Monoclinic LiCoV3O8 from first principles

The starting structure is that of LiMnCo3O8 (C2/m), with Co replaced by V, and Mn replaced by Co.

VASP relaxed the atoms and the lattice in PBE+U, with PBE PAW potentials (Li_sv, O, V_pv, Co), a 520 eV cutoff, Gaussian smearing of 0.05 eV, U = 3.25 eV on V d, U = 3.32 eV on Co d and 5×5×5 k-points along the computed cell's own vectors. r2SCAN was run once at that geometry, with no U, from the same starting spins. The spins are collinear and spin–orbit coupling is left out, so no moment has an orbital part. An atom's moment is the part within a sphere round it, so the atoms' moments needn't add up to the cell's. In a test, such moments on V to Ni lay typically 0.2 to 0.4 μB from measured ordered moments. In a test, a search of spin orders like the one below ended with antiparallel spins for three in four known antiferromagnets, and with parallel ones for seven in eight ferromagnets.

Computing times, on virtual CPUs of a shared Intel Xeon server
Method | k-points | Work | Runs | Total CPU time
PBE+U (VASP) | 5×5×5 | 1 cell of 13 atoms, relaxed | 17 | 29 h
r2SCAN (VASP) | 5×5×5 | 1 cell of 13 atoms, fixed geometry | 1 | 58 min
A total includes any relaxation, mostly from another method's geometry, and further runs for band edges, spin states, other properties or references, whose cells and meshes can differ.

A machine-learned potential finds that the relaxed structure, once disturbed, distorts and gains about 21 meV per atom or more. The PBE+U formation energy is against the pure elements, each relaxed by the same method but with no U on V or Co. It includes the fitted corrections of Wang et al. (2021) that the Materials Project uses: −0.687 eV for each O, −1.700 eV for each V and −1.638 eV for each Co. In a test on known compounds, such values lay typically 0.05 eV per atom from measured enthalpies, and over 0.18 in one case of ten. It doesn't show whether the crystal is stable against other compounds.

Property | Method and value
Net spin moment of the 13-atom cell | PBE+U gives 5.00 μB, r2SCAN gives 5.00 μB
Formation energy | PBE+U gives −2.163 eV/atom
Volume | PBE+U gives 11.84 Å³ per atom

In PBE+U the state given has parallel spins, and a gap at the computed k-points. Its spins started with sizes of 3 μB on V and 4 μB on Co. The crystal was first relaxed from a start with parallel spins, and two other patterns of signs were then tried at that geometry. The first state is the one given. The nearest other had antiparallel spins that cancel, and lay within 1 meV per atom of Co or V of it, above or below. So small a difference leaves the true order open. The same was done from low starting moments on Co, which ended 53 meV per atom higher, with up to 0.9 μB on Co. The relaxation kept the symmetry of the atoms and their starting spins. Any distortions of under 0.02 Å were then averaged out.

The crystal is monoclinic (C2/m). Its 13-atom cell in JSON:
{"lattice_angstrom": [[5.1389, -2.9539, 0.1164], [5.1389, 2.9539, 0.1164], [-3.2992, 0.0, 4.995]], "species": ["Li", "O", "O", "O", "O", "O", "O", "O", "O", "V", "V", "V", "Co"], "fractional": [[0.0, 0.0, 0.5], [0.7775, 0.7775, 0.8001], [0.2225, 0.2225, 0.1999], [0.7508, 0.2055, 0.2019], [0.7424, 0.7424, 0.1957], [0.2055, 0.7508, 0.2019], [0.7945, 0.2492, 0.7981], [0.2576, 0.2576, 0.8043], [0.2492, 0.7945, 0.7981], [0.5, 0.0, 0.0], [0.0, 0.0, 0.0], [0.0, 0.5, 0.0], [0.5, 0.5, 0.0]]}

Spin moments in μB, in the same order of atoms:
PBE+U: 0.00 0.00 0.00 0.03 −0.03 0.03 0.03 −0.03 0.03 1.03 0.08 1.03 2.68
r2SCAN: 0.00 0.00 0.00 0.05 −0.02 0.05 0.05 −0.02 0.05 1.00 0.10 1.00 2.62